Relaxed structures: Sc3InN4

In Sc3InN4, every Sc atom was replaced by Al, Ga, Y or Bi. Each began in the structure of Sc3InN4, and the atoms and the lattice relaxed within its symmetry.

Sc3InN4 (Pm-3m), relaxed in LDA (VASP):
{"group": "Pm-3m", "cell": {"a": 4.487}, "sites": [["In", "1a", 0, 0, 0], ["N", "1b", 0.5, 0.5, 0.5], ["N", "3d", 0, 0, 0.5], ["Sc", "3c", 0, 0.5, 0.5]]}

Al3InN4 (Pm-3m), relaxed in LDA (VASP):
{"group": "Pm-3m", "cell": {"a": 4.224}, "sites": [["Al", "3c", 0, 0.5, 0.5], ["In", "1a", 0, 0, 0], ["N", "1b", 0.5, 0.5, 0.5], ["N", "3d", 0, 0, 0.5]]}

Ga3InN4 (Pm-3m), unstable to distortion according to a learned potential, relaxed in LDA (VASP):
{"group": "Pm-3m", "cell": {"a": 4.324}, "sites": [["Ga", "3c", 0, 0.5, 0.5], ["In", "1a", 0, 0, 0], ["N", "1b", 0.5, 0.5, 0.5], ["N", "3d", 0, 0, 0.5]]}

Y3InN4 (Pm-3m), relaxed in LDA (VASP):
{"group": "Pm-3m", "cell": {"a": 4.783}, "sites": [["In", "1a", 0, 0, 0], ["N", "1b", 0.5, 0.5, 0.5], ["N", "3d", 0, 0, 0.5], ["Y", "3c", 0, 0.5, 0.5]]}

Bi3InN4 (Pm-3m), unstable to distortion according to a learned potential, relaxed in LDA (VASP):
{"group": "Pm-3m", "cell": {"a": 4.969}, "sites": [["Bi", "3c", 0, 0.5, 0.5], ["In", "1a", 0, 0, 0], ["N", "1b", 0.5, 0.5, 0.5], ["N", "3d", 0, 0, 0.5]]}

Y3InN4 (Pm-3m), held on the lattice of Sc3InN4, relaxed in LDA (VASP):
{"group": "Pm-3m", "cell": {"a": 4.487}, "sites": [["In", "1a", 0, 0, 0], ["N", "1b", 0.5, 0.5, 0.5], ["N", "3d", 0, 0, 0.5], ["Y", "3c", 0, 0.5, 0.5]]}
